Crystal record: CdCrSi4O10 (P4/ncc)

This crystal was derived from MgCrSi4O10 (P4/ncc) by replacing Mg by Cd.

We optimised the atoms and lattice with plane-wave PBEsol in our DFT code, keeping the symmetry. We then ran LDA+U (VASP; U = 3.7 eV on Cr d, U = 5 eV on Zn d) on the result. For comparison we relaxed it with the hybrid HSE06 (our DFT code).

Computing times, on virtual CPUs of a shared Intel Xeon server
Method | k-points | One run
PBEsol (our DFT code) | 3×3×2 | 1.7 min on 6 CPUs
LDA+U (VASP) | 3×3×2 | not given
r2SCAN (our DFT code) | 3×3×2 | 66 s on 6 CPUs
TASK (VASP) | 3×3×2 | not given
HSE06 (our DFT code) | 2×2×1 | 2.1 min on 6 CPUs
HISS (our DFT code) | 2×2×1 | 2.4 min on 6 CPUs
PBEsol+DMFT (w2dynamics) | 6×6×2 | not given
One run is the wall time to compute the 64-atom cell from scratch, at fixed geometry with those k-points, plus any analysis of its bands, orbitals and charges, which differs between methods. Semilocal runs correct the energies, forces and stresses of HSE06 (our DFT code) and HISS (our DFT code) for a coarse k-mesh, and a single run's time leaves them out. DMFT's k-points and times are for primitive cells, which can have fewer atoms, and one run covers its bands and all the iterations of its loop.

The HSE06 k-mesh is coarse, which can put its gap about 0.05 eV off. Bulk CdCrSi4O10 was computed with parallel spins. At its relaxed geometry under PBEsol, the lower of two antiparallel starts ends within 15 meV per magnetic atom, so the true order is left open.

The crystal is tetragonal, P4/ncc (No. 130, origin choice 1), with a = 7.329 Å, c = 15.151 Å. Its sites are O 16g (0.405, 0.254, 0.0802), 16g (0.051, 0.249, 0.1268), 8f (0.300, 0.300, 1/4); Cd 4b (0, 0, 0); Si 16g (0.254, 0.332, 0.1469); Cr 4c (1/2, 0, 0.0768).

Property | Method and value
Band gap (eV) | PBEsol gives 1.08, HSE06 gives 3.70, LDA+U gives 2.14
Formation energy (eV/atom) | PBEsol gives −2.428, HSE06 gives −2.585
Spin moment per atom (μB) | PBEsol gives 0.25, HSE06 gives 0.25, LDA+U gives 0.25
Volume per atom (Å³) | PBEsol gives 12.71, HSE06 gives 12.84
Bulk modulus (GPa) | PBEsol gives 116, HSE06 gives 114

In PBEsol the valence edge is mainly Cr d. The hybrid HISS in our DFT code disagrees on the band gap, giving 4.85 eV. Dynamical mean-field theory (PBEsol+DMFT in w2dynamics; U = 5.7 eV and J = 0.7 eV on Cr d; a static U of 8 eV on O p) describes the paramagnet at 600 K. Such results depend on U and J, and a gap is typically 0.6 eV off. The paramagnet is an insulator, whose states are 87% Cr d just below the gap and 40% just above. It has a gap of about 3.2 eV and unscreened d moments of up to 3.9 μB.

At 0 K, PBEsol finds no imaginary vibration at the zone centre, though the machine-learned potential SevenNet-0 finds a vibration that is very soft or unstable.